Crystal record: Ni2BiSb (P-6m2)

Ni2BiSb was derived from Pd2BiSb (P-6m2; itself made from BiPd by substitution) by replacing Pd by Ni.

Method
Structure relaxed by PBE in the program Quantum ESPRESSO. Relaxed separately: the machine-learned potential SevenNet-0 and PBEsol (VASP).

Computing times, on virtual CPUs of a shared server
Method | k-points | One run
PBE (Quantum ESPRESSO) | 11×11×7 | 74 s on 4 CPUs
PBEsol (VASP) | 11×11×7 | not given
SevenNet-0 | n/a | under 1 s on 1 CPU
One run is the wall time to compute the 4-atom cell from scratch, at fixed geometry with those k-points, plus any analysis of its bands, orbitals and charges, which differs between methods.

The density of states is a broadened average over interpolated bands, and can be 20% or more from the value at the Fermi level itself. The properties listed below are for a state with no moment on Ni. The Fermi velocity is from interpolated bands, which at times puts it 10 to 20% too low.

Structure
data_Ni2BiSb
_symmetry_space_group_name_H-M 'P-6m2'
_symmetry_Int_Tables_number 187
_cell_length_a 4.067
_cell_length_b 4.067
_cell_length_c 5.254
_cell_angle_alpha 90
_cell_angle_beta 90
_cell_angle_gamma 120
loop_
_atom_site_label
_atom_site_fract_x
_atom_site_fract_y
_atom_site_fract_z
Ni1 0.6667 0.3333 0.2601
Sb1 0.3333 0.6667 0.5
Bi1 0 0 0

Properties
Property | Method and value
Formation energy (eV/atom) | PBE gives −0.132, SevenNet-0 gives −0.151, PBEsol gives −0.178
Volume per atom (Å³) | PBE gives 18.81, SevenNet-0 gives 18.56, PBEsol gives 17.86
Bulk modulus (GPa) | SevenNet-0 gives 104
Density of states at E_F (states/eV per atom) | PBE gives 0.63, PBEsol gives 0.58
Mean Fermi velocity (10⁵ m/s) | PBE gives 5.8, PBEsol gives 6.1

It has no band gap in PBE. Local-orbital PBE in the program SIESTA disagrees on the formation energy, giving 0.063 eV/atom.

Stability
At 0 K, SevenNet-0 finds no imaginary vibration in a supercell of 32 atoms.